Orthorhombic Lu3Co2Si3 from first principles

The starting structure is Materials Project mp-1210815.

VASP relaxed the atoms and the lattice in PBE, with PBE PAW potentials (Si, Co, Lu_3), a 520 eV cutoff, Gaussian smearing of 0.1 eV and 7×7×2 k-points along the computed cell's own vectors. The spins are collinear and spin–orbit coupling is left out, so no moment has an orbital part. An atom's moment is the part within a sphere round it, so the atoms' moments needn't add up to the cell's. In a test, a search of spin orders like the one below ended with antiparallel spins for three in four known antiferromagnets, and with parallel ones for seven in eight ferromagnets.

Computing times, on virtual CPUs of a shared server
Method | k-points | Work | Runs | Total CPU time
PBE (VASP) | 7×7×2 | 1 cell of 16 atoms, relaxed | 8 | 7.6 h
A total includes any relaxation, mostly from another method's geometry, and further runs for band edges, spin states, other properties or references, whose cells and meshes can differ.

The PBE formation energy is against the pure elements, each relaxed by the same method, and has no fitted corrections. In a test on known compounds, such values lay typically 0.05 eV per atom from measured enthalpies, and over 0.18 in one case of ten. It doesn't show whether the crystal is stable against other compounds.

The crystal is orthorhombic (Cmcm). Its 16-atom cell in fractional coordinates:
a, b, c = 5.458, 5.458, 13.321 Å; α, β, γ = 90°, 90°, 136.43°
Si 0.8329 0.1671 0.25
Si 0.1671 0.8329 0.75
Si 0.1183 0.8817 0.0393
Si 0.8817 0.1183 0.9607
Si 0.8817 0.1183 0.5393
Si 0.1183 0.8817 0.4607
Co 0.2883 0.7117 0.5846
Co 0.7117 0.2883 0.4154
Co 0.7117 0.2883 0.0846
Co 0.2883 0.7117 0.9154
Lu 0.1381 0.8619 0.25
Lu 0.8619 0.1381 0.75
Lu 0.4185 0.5815 0.1119
Lu 0.5815 0.4185 0.8881
Lu 0.5815 0.4185 0.6119
Lu 0.4185 0.5815 0.3881

Spin moments in μB, in the same order of atoms:
PBE: 0.00 0.00 −0.01 −0.01 0.01 0.01 0.23 0.23 −0.23 −0.23 0.00 0.00 0.00 0.00 0.00 0.00

Net spin moment of the 16-atom cell: PBE gives 0.00 μB
Formation energy: PBE gives −0.784 eV/atom
Volume: PBE gives 17.10 Å³ per atom

In PBE the state given has antiparallel spins that cancel, and no gap or one of under 0.1 eV. Its spins started with sizes of 2.5 μB on Co. The crystal was first relaxed from a start with parallel spins, and two other patterns of signs were then tried at that geometry. The lower lay 1 meV per atom of Co below the first state, so it was relaxed in its turn and is the one given. The first had parallel spins, with a net moment of 0.60 μB for this cell. So small a difference leaves the true order open. The relaxation kept the symmetry of the atoms and their starting spins. Any distortions of under 0.02 Å were then averaged out.